Relaxed structures: AuCu8

In AuCu8, every Au atom was replaced by Li, Cd or Hg. Each began in the structure of AuCu8, and the atoms and the lattice relaxed within its symmetry.

AuCu8 (I4/mmm), relaxed in PBEsol:
{"group": "I4/mmm", "cell": {"a": 7.711, "c": 3.632}, "sites": [["Au", "2a", 0, 0, 0], ["Cu", "8h", 0.1725, 0.1725, 0.5], ["Cu", "8i", 0, 0.3389, 0]]}

AuCu8 (I4/mmm), relaxed in r2SCAN+SOC:
{"group": "I4/mmm", "cell": {"a": 7.74, "c": 3.647}, "sites": [["Au", "2a", 0, 0, 0], ["Cu", "8h", 0.1726, 0.1726, 0.5], ["Cu", "8i", 0, 0.339, 0]]}

AuCu8 (I4/mmm), relaxed in HSE06:
{"group": "I4/mmm", "cell": {"a": 7.849, "c": 3.692}, "sites": [["Au", "2a", 0, 0, 0], ["Cu", "8h", 0.1719, 0.1719, 0.5], ["Cu", "8i", 0, 0.3383, 0]]}

LiCu8 (I4/mmm), relaxed in PBEsol:
{"group": "I4/mmm", "cell": {"a": 7.549, "c": 3.582}, "sites": [["Cu", "8h", 0.1675, 0.1675, 0.5], ["Cu", "8i", 0, 0.3337, 0], ["Li", "2a", 0, 0, 0]]}

LiCu8 (I4/mmm), relaxed in r2SCAN+SOC:
{"group": "I4/mmm", "cell": {"a": 7.58, "c": 3.594}, "sites": [["Cu", "8h", 0.1676, 0.1676, 0.5], ["Cu", "8i", 0, 0.3338, 0], ["Li", "2a", 0, 0, 0]]}

LiCu8 (I4/mmm), relaxed in HSE06:
{"group": "I4/mmm", "cell": {"a": 7.7, "c": 3.658}, "sites": [["Cu", "8h", 0.1678, 0.1678, 0.5], ["Cu", "8i", 0, 0.3341, 0], ["Li", "2a", 0, 0, 0]]}

CdCu8 (I4/mmm), relaxed in PBEsol:
{"group": "I4/mmm", "cell": {"a": 7.76, "c": 3.647}, "sites": [["Cd", "2a", 0, 0, 0], ["Cu", "8h", 0.1743, 0.1743, 0.5], ["Cu", "8i", 0, 0.3401, 0]]}

CdCu8 (I4/mmm), relaxed in r2SCAN+SOC:
{"group": "I4/mmm", "cell": {"a": 7.792, "c": 3.667}, "sites": [["Cd", "2a", 0, 0, 0], ["Cu", "8h", 0.1746, 0.1746, 0.5], ["Cu", "8i", 0, 0.3404, 0]]}

CdCu8 (I4/mmm), relaxed in HSE06:
{"group": "I4/mmm", "cell": {"a": 7.894, "c": 3.734}, "sites": [["Cd", "2a", 0, 0, 0], ["Cu", "8h", 0.1742, 0.1742, 0.5], ["Cu", "8i", 0, 0.3401, 0]]}

HgCu8 (I4/mmm), relaxed in PBEsol:
{"group": "I4/mmm", "cell": {"a": 7.79, "c": 3.65}, "sites": [["Cu", "8h", 0.1749, 0.1749, 0.5], ["Cu", "8i", 0, 0.3409, 0], ["Hg", "2a", 0, 0, 0]]}

HgCu8 (I4/mmm), relaxed in r2SCAN+SOC:
{"group": "I4/mmm", "cell": {"a": 7.817, "c": 3.669}, "sites": [["Cu", "8h", 0.175, 0.175, 0.5], ["Cu", "8i", 0, 0.3411, 0], ["Hg", "2a", 0, 0, 0]]}

HgCu8 (I4/mmm), relaxed in HSE06:
{"group": "I4/mmm", "cell": {"a": 7.904, "c": 3.747}, "sites": [["Cu", "8h", 0.1744, 0.1744, 0.5], ["Cu", "8i", 0, 0.3407, 0], ["Hg", "2a", 0, 0, 0]]}
